Crystal record: V3Au2 (I4/mmm)

This crystal was built from Nb3Au2 (I4/mmm) by replacing Nb by V.

How was it computed?
We optimised the atoms and lattice with plane-wave r2SCAN in our DFT code, keeping the symmetry. For comparison we relaxed it with the hybrid HSE06 (our DFT code), PBEsol (our DFT code) and the machine-learned potential MACE-MPA-0.

Computing times, on virtual CPUs of a shared AMD EPYC server
Method | k-points | One run
r2SCAN (our DFT code) | 10×10×10 | 34 s on 1 CPU
PBEsol (our DFT code) | 10×10×10 | 25 s on 1 CPU
revTPSS (VASP) | 10×10×10 | not given
r2SCAN-L (VASP) | 10×10×10 | not given
HSE06 (our DFT code) | 8×8×8 | 34 s on 4 CPUs
MACE-MPA-0 | n/a | under 1 s on 1 CPU
PBEsol+DMFT (w2dynamics) | 14×14×14 | not given
One run is the wall time to compute the 5-atom cell from scratch, at fixed geometry with those k-points, plus any analysis of its bands, orbitals and charges, which differs between methods. DMFT's k-points and times are for primitive cells, which can have fewer atoms, and one run covers its bands and all the iterations of its loop.

HSE06 tends to make a metal's bands too wide and its moments too large, so a GGA is often nearer to measurement. The density of states is a broadened average over interpolated bands, and can be 20% or more from the value at the Fermi level itself.

Where are the atoms?
The crystal is tetragonal (I4/mmm). Its primitive cell in fractional coordinates:
a, b, c = 3.072, 3.072, 8.164 Å; α, β, γ = 100.84°, 79.16°, 90°
V 0 0 0
V 0.4145 0.5855 0.1711
V 0.5855 0.4145 0.8289
Au 0.1882 0.8118 0.6235
Au 0.8118 0.1882 0.3765

What does the calculation predict?
Formation energy (eV/atom): r2SCAN gives −0.098, HSE06 gives −0.091, PBEsol gives −0.099, MACE-MPA-0 gives −0.065
Volume per atom (Å³): r2SCAN gives 14.86, HSE06 gives 14.69, PBEsol gives 14.52, MACE-MPA-0 gives 15.08
Bulk modulus (GPa): HSE06 gives 187, PBEsol gives 194, MACE-MPA-0 gives 154
Density of states at E_F (states/eV per atom): r2SCAN gives 0.76, HSE06 gives 0.50, PBEsol gives 0.82
Shear modulus (GPa): PBEsol gives 58, MACE-MPA-0 gives 49
Debye temperature from elasticity (K): PBEsol gives 296, MACE-MPA-0 gives 274
Highest phonon at Γ (cm⁻¹): r2SCAN gives 318, HSE06 gives 329, PBEsol gives 318, MACE-MPA-0 gives 232

It has no band gap in r2SCAN, and the states at the Fermi level are mainly V d. It has none in HSE06 either. Dynamical mean-field theory (PBEsol+DMFT in w2dynamics; U = 4.9 eV and J = 0.64 eV on V d) describes the paramagnet at 600 K. Such results depend on U and J. The paramagnet is a Fermi liquid. It has a mass enhancement of 1.3 and no large unscreened d moment.

What is known of its stability?
At 0 K, r2SCAN finds no imaginary vibration at the zone centre.